Computed properties of La3YPo4 (Pm-3m)

La3YPo4 was derived from SmPo (Fm-3m) by replacing Sm by La, then replacing 25% of the La by Y in an ordered pattern.

r2SCAN: meta-GGA DFT (our DFT code), gave the structure
HISS: hybrid DFT (our DFT code), relaxed for itself
PBEsol: plane-wave DFT (our DFT code), relaxed for itself
LDA+SOC: plane-wave DFT (VASP), at the r2SCAN geometry

Computing times, on virtual CPUs of a shared AMD EPYC server
Method | k-points | One run
r2SCAN (our DFT code) | 6×6×6 | 66 s on 1 CPU
PBEsol (our DFT code) | 6×6×6 | 57 s on 1 CPU
LDA+SOC (VASP) | 6×6×6 | not given
HISS (our DFT code) | 5×5×5 | 52 s on 12 CPUs
One run is the wall time to compute the 8-atom cell from scratch, at fixed geometry with those k-points, plus any analysis of its bands, orbitals and charges, which differs between methods.

Spin-orbit coupling splits the 6p bands of Po by 2 eV or more, so the gaps, masses and densities of states of a method without it are rough. HISS tends to make a metal's bands too wide and its moments too large, so a GGA is often nearer to measurement. HISS is a doubly range-separated hybrid on PBE, with exact exchange only at middle range. The density of states is a broadened average over interpolated bands, and can be 20% or more from the value at the Fermi level itself. A review of the runs doubts the density of states from HISS (our DFT code), as the k-mesh, or the interpolation on it, may be too coarse.

Property | Method and value
Formation energy (eV/atom) | r2SCAN gives −1.382, PBEsol gives −1.170
Volume per atom (Å³) | r2SCAN gives 35.59, HISS gives 35.11, PBEsol gives 34.01
Bulk modulus (GPa) | PBEsol gives 56
Density of states within 0.4 eV of E_F (states/eV per atom) | r2SCAN gives 0.74, HISS gives 0.67, PBEsol gives 0.74, LDA+SOC gives 0.82

It has no band gap in r2SCAN, and the states at the Fermi level are mainly La d and Y d. It has none in HISS either.

At 0 K, r2SCAN finds a vibration that is very soft or unstable.

data_La3YPo4
_symmetry_space_group_name_H-M 'Pm-3m'
_symmetry_Int_Tables_number 221
_cell_length_a 6.579
_cell_length_b 6.579
_cell_length_c 6.579
_cell_angle_alpha 90
_cell_angle_beta 90
_cell_angle_gamma 90
loop_
_atom_site_label
_atom_site_fract_x
_atom_site_fract_y
_atom_site_fract_z
Y1 0.5 0.5 0.5
La1 0 0 0.5
Po1 0 0 0
Po2 0 0.5 0.5